Sr2N2F (C2/c)

The starting structure is a calculated one from the Alexandria database (agm005881466).

How was it computed?
We optimised the atoms and lattice with plane-wave r2SCAN in VASP, keeping the symmetry. For comparison we relaxed it with PBEsol (Quantum ESPRESSO) and the machine-learned potential PET-MAD-S 1.6.

Computing times, on virtual CPUs of a shared Intel Xeon server
Method | k-points | One run
r2SCAN (VASP) | 8×8×5 | not given
PBEsol (Quantum ESPRESSO) | 8×8×5 | 2.5 min on 8 CPUs
PET-MAD-S 1.6 | n/a | under 1 s on 1 CPU
One run is the wall time to compute the 10-atom cell from scratch, at fixed geometry with those k-points, plus any analysis of its bands, orbitals and charges, which differs between methods.

The density of states is a broadened average over interpolated bands, and can be 20% or more from the value at the Fermi level itself.

Where are the atoms?
The crystal is monoclinic (C2/c). Its primitive cell in extended XYZ format, in Å:
10
Lattice="6.7374 -2.1299 -0.0006 6.7374 2.1299 -0.0006 -2.0184 0 6.2421" pbc="T T T"
N 9.688 -0.561 0.102
N 1.768 0.561 6.139
N 2.777 -0.561 3.018
N 8.679 0.561 3.223
F 5.224 1.791 4.681
F 6.233 -1.791 1.56
Sr 7.359 -1.373 3.832
Sr 4.097 1.373 2.409
Sr 3.088 -1.373 5.53
Sr 8.369 1.373 0.711

What is known of its stability?
At 0 K, PET-MAD-S 1.6 finds no imaginary vibration in a supercell of 80 atoms.

What does the calculation predict?
Property | Method and value
Formation energy (eV/atom) | r2SCAN gives −1.717, PBEsol gives −1.631, PET-MAD-S 1.6 gives −1.696
Volume per atom (Å³) | r2SCAN gives 17.91, PBEsol gives 17.43, PET-MAD-S 1.6 gives 17.95
Bulk modulus (GPa) | PET-MAD-S 1.6 gives 53
Density of states at E_F (states/eV per atom) | r2SCAN gives 0.31, PBEsol gives 0.32

It has no band gap in r2SCAN, and the states at the Fermi level are mainly N p.